Relaxed structures: In3GaTe2Se2

A uniaxial stress strained In3GaTe2Se2 along [001]. Positive strain is tensile. Indices refer to the conventional cell of the ordered crystal (F222). On the tetragonal axes of the simpler crystal in which Se and Te aren't told apart, [001] is of the type <110>. The atoms and the rest of the lattice relaxed, so that the only stress is the imposed one.

In3GaTe2Se2 (F222), unstable to distortion according to a learned potential, relaxed in r2SCAN (VASP):
{"group": "F222", "cell": {"a": 7.025, "b": 11.589, "c": 11.784}, "sites": [["Ga", "4b", 0, 0, 0.5], ["In", "4a", 0, 0, 0], ["In", "8j", 0.0103, 0.25, 0.75], ["Se", "8i", 0.25, 0.0759, 0.75], ["Te", "8h", 0.25, 0.25, 0.0678]]}

In3GaTe2Se2 (F222), unstable to distortion according to a learned potential, relaxed in PBEsol (GPAW):
{"group": "F222", "cell": {"a": 6.883, "b": 11.234, "c": 11.333}, "sites": [["Ga", "4b", 0, 0, 0.5], ["In", "4a", 0, 0, 0], ["In", "8j", 0.0101, 0.25, 0.75], ["Se", "8i", 0.25, 0.0677, 0.75], ["Te", "8h", 0.25, 0.25, 0.0593]]}

In3GaTe2Se2 (F222), unstable to distortion according to a learned potential, relaxed in WC (SIESTA):
{"group": "F222", "cell": {"a": 6.968, "b": 11.36, "c": 11.499}, "sites": [["Ga", "4b", 0, 0, 0.5], ["In", "4a", 0, 0, 0], ["In", "8j", 0.0096, 0.25, 0.75], ["Se", "8i", 0.25, 0.0679, 0.75], ["Te", "8h", 0.25, 0.25, 0.0601]]}

In3GaTe2Se2 (F222), -2% uniaxial strain along [001], relaxed in r2SCAN (VASP):
{"group": "F222", "cell": {"a": 7.048, "b": 11.55, "c": 11.649}, "sites": [["Ga", "4b", 0, 0, 0.5], ["In", "4a", 0, 0, 0], ["In", "8j", 0.011, 0.25, 0.25], ["Se", "8h", 0.25, 0.25, 0.0764], ["Te", "8i", 0.25, 0.0654, 0.75]]}

In3GaTe2Se2 (F222), -2% uniaxial strain along [001], relaxed in PBEsol (GPAW):
{"group": "F222", "cell": {"a": 6.918, "b": 11.106, "c": 11.263}, "sites": [["Ga", "4b", 0, 0, 0.5], ["In", "4a", 0, 0, 0], ["In", "8j", 0.0111, 0.25, 0.25], ["Se", "8h", 0.25, 0.25, 0.0677], ["Te", "8i", 0.25, 0.0572, 0.75]]}

In3GaTe2Se2 (F222), -2% uniaxial strain along [001], relaxed in WC (SIESTA):
{"group": "F222", "cell": {"a": 6.998, "b": 11.269, "c": 11.401}, "sites": [["Ga", "4b", 0, 0, 0.5], ["In", "4a", 0, 0, 0], ["In", "8j", 0.0106, 0.25, 0.25], ["Se", "8h", 0.25, 0.25, 0.0681], ["Te", "8i", 0.25, 0.0579, 0.75]]}

In3GaTe2Se2 (F222), -1% uniaxial strain along [001], relaxed in r2SCAN (VASP):
{"group": "F222", "cell": {"a": 7.036, "b": 11.618, "c": 11.668}, "sites": [["Ga", "4b", 0, 0, 0.5], ["In", "4a", 0, 0, 0], ["In", "8j", 0.0106, 0.25, 0.75], ["Se", "8i", 0.25, 0.0762, 0.75], ["Te", "8h", 0.25, 0.25, 0.0666]]}

In3GaTe2Se2 (F222), -1% uniaxial strain along [001], relaxed in PBEsol (GPAW):
{"group": "F222", "cell": {"a": 6.9, "b": 11.219, "c": 11.248}, "sites": [["Ga", "4b", 0, 0, 0.5], ["In", "4a", 0, 0, 0], ["In", "8j", 0.0106, 0.25, 0.25], ["Se", "8h", 0.25, 0.25, 0.0677], ["Te", "8i", 0.25, 0.0582, 0.75]]}

In3GaTe2Se2 (F222), -1% uniaxial strain along [001], relaxed in WC (SIESTA):
{"group": "F222", "cell": {"a": 6.982, "b": 11.379, "c": 11.384}, "sites": [["Ga", "4b", 0, 0, 0.5], ["In", "4a", 0, 0, 0], ["In", "8j", 0.01, 0.25, 0.75], ["Se", "8i", 0.25, 0.068, 0.75], ["Te", "8h", 0.25, 0.25, 0.059]]}

In3GaTe2Se2 (F222), +1% uniaxial strain along [001], relaxed in r2SCAN (VASP):
{"group": "F222", "cell": {"a": 7.013, "b": 11.563, "c": 11.904}, "sites": [["Ga", "4b", 0, 0, 0.5], ["In", "4a", 0, 0, 0], ["In", "8j", 0.0099, 0.25, 0.75], ["Se", "8i", 0.25, 0.0758, 0.75], ["Te", "8h", 0.25, 0.25, 0.069]]}

In3GaTe2Se2 (F222), +1% uniaxial strain along [001], relaxed in PBEsol (GPAW):
{"group": "F222", "cell": {"a": 6.867, "b": 11.219, "c": 11.446}, "sites": [["Ga", "4b", 0, 0, 0.5], ["In", "4a", 0, 0, 0], ["In", "8j", 0.0096, 0.25, 0.75], ["Se", "8i", 0.25, 0.0676, 0.75], ["Te", "8h", 0.25, 0.25, 0.0605]]}

In3GaTe2Se2 (F222), +1% uniaxial strain along [001], relaxed in WC (SIESTA):
{"group": "F222", "cell": {"a": 6.955, "b": 11.336, "c": 11.614}, "sites": [["Ga", "4b", 0, 0, 0.5], ["In", "4a", 0, 0, 0], ["In", "8j", 0.009, 0.25, 0.75], ["Se", "8i", 0.25, 0.0678, 0.75], ["Te", "8h", 0.25, 0.25, 0.0612]]}

In3GaTe2Se2 (F222), +2% uniaxial strain along [001], relaxed in r2SCAN (VASP):
{"group": "F222", "cell": {"a": 7.005, "b": 11.534, "c": 12.022}, "sites": [["Ga", "4b", 0, 0, 0.5], ["In", "4a", 0, 0, 0], ["In", "8j", 0.0097, 0.25, 0.75], ["Se", "8i", 0.25, 0.0755, 0.75], ["Te", "8h", 0.25, 0.25, 0.0702]]}

In3GaTe2Se2 (F222), +2% uniaxial strain along [001], relaxed in PBEsol (GPAW):
{"group": "F222", "cell": {"a": 6.853, "b": 11.203, "c": 11.559}, "sites": [["Ga", "4b", 0, 0, 0.5], ["In", "4a", 0, 0, 0], ["In", "8j", 0.0092, 0.25, 0.75], ["Se", "8i", 0.25, 0.0675, 0.75], ["Te", "8h", 0.25, 0.25, 0.0617]]}

In3GaTe2Se2 (F222), +2% uniaxial strain along [001], relaxed in WC (SIESTA):
{"group": "F222", "cell": {"a": 6.943, "b": 11.314, "c": 11.729}, "sites": [["Ga", "4b", 0, 0, 0.5], ["In", "4a", 0, 0, 0], ["In", "8j", 0.0087, 0.25, 0.75], ["Se", "8i", 0.25, 0.0676, 0.75], ["Te", "8h", 0.25, 0.25, 0.0623]]}

In3GaTe2Se2 (F222), +2% uniaxial strain along [001], other dimensions held, relaxed in r2SCAN (VASP):
{"group": "F222", "cell": {"a": 7.025, "b": 11.589, "c": 12.022}, "sites": [["Ga", "4b", 0, 0, 0.5], ["In", "4a", 0, 0, 0], ["In", "8j", 0.0098, 0.25, 0.75], ["Se", "8i", 0.25, 0.0764, 0.75], ["Te", "8h", 0.25, 0.25, 0.0704]]}

In3GaTe2Se2 (F222), +2% uniaxial strain along [001], other dimensions held, relaxed in PBEsol (GPAW):
{"group": "F222", "cell": {"a": 6.883, "b": 11.233, "c": 11.559}, "sites": [["Ga", "4b", 0, 0, 0.5], ["In", "4a", 0, 0, 0], ["In", "8j", 0.0094, 0.25, 0.75], ["Se", "8i", 0.25, 0.0683, 0.75], ["Te", "8h", 0.25, 0.25, 0.062]]}

In3GaTe2Se2 (F222), +2% uniaxial strain along [001], other dimensions held, relaxed in WC (SIESTA):
{"group": "F222", "cell": {"a": 6.968, "b": 11.359, "c": 11.729}, "sites": [["Ga", "4b", 0, 0, 0.5], ["In", "4a", 0, 0, 0], ["In", "8j", 0.0089, 0.25, 0.75], ["Se", "8i", 0.25, 0.0685, 0.75], ["Te", "8h", 0.25, 0.25, 0.0626]]}
